Computed properties of ScBi2S4 (R-3m)

ScBi2S4 was built from InBi2Se4 (R-3m) by replacing In by Sc, then replacing Se by S.

How was it computed?
Our DFT code relaxed the cell in r2SCAN+rVV10, with our DFT code's soft PAW datasets, plane waves to 500 eV, Gaussian smearing of 0.1 eV. A copy was also relaxed with rVV10 (our DFT code).

Computing times, on virtual CPUs of a shared AMD EPYC server
Method | k-points | One run
r2SCAN+rVV10 (our DFT code) | 10×10×10 | 96 s on 1 CPU
r2SCAN+rVV10 (VASP) | 10×10×10 | not given
rVV10 (our DFT code) | 10×10×10 | 64 s on 1 CPU
r2SCAN (our DFT code) | 10×10×10 | 67 s on 1 CPU
HSE06 (our DFT code) | 8×8×8 | 72 s on 8 CPUs
One run is the wall time to compute the 7-atom cell from scratch, at fixed geometry with those k-points, plus any analysis of its bands, orbitals and charges, which differs between methods.

The formation energy's elemental references include the S8 molecule. The density of states is a broadened average over interpolated bands, and can be 20% or more from the value at the Fermi level itself.

Where are the atoms?
The crystal is trigonal (R-3m). Its primitive cell in POSCAR format:
ScBi2S4
1.0
1.875 3.2476 0
-1.875 3.2476 0
0 -2.165 13.5532
S Sc Bi
4 1 2
Direct
0.1362 0.1362 0.4087
0.8638 0.8638 0.5913
0.2984 0.2984 0.8952
0.7016 0.7016 0.1048
0 0 0
0.4295 0.4295 0.2886
0.5705 0.5705 0.7114

What does the calculation predict?
Property | r2SCAN+rVV10 | rVV10
Formation energy (eV/atom) | −0.945 | −0.894
Volume per atom (Å³) | 23.58 | 24.44
Density of states at E_F (states/eV per atom) | 0.39 | 0.43
Highest phonon at Γ (cm⁻¹) | n/a | 286

It has no band gap in r2SCAN+rVV10, and the states at the Fermi level are mainly Bi p and S p. It has none in HSE06 either.

What is known of its stability?
At 0 K, rVV10 finds almost no stiffness against one strain.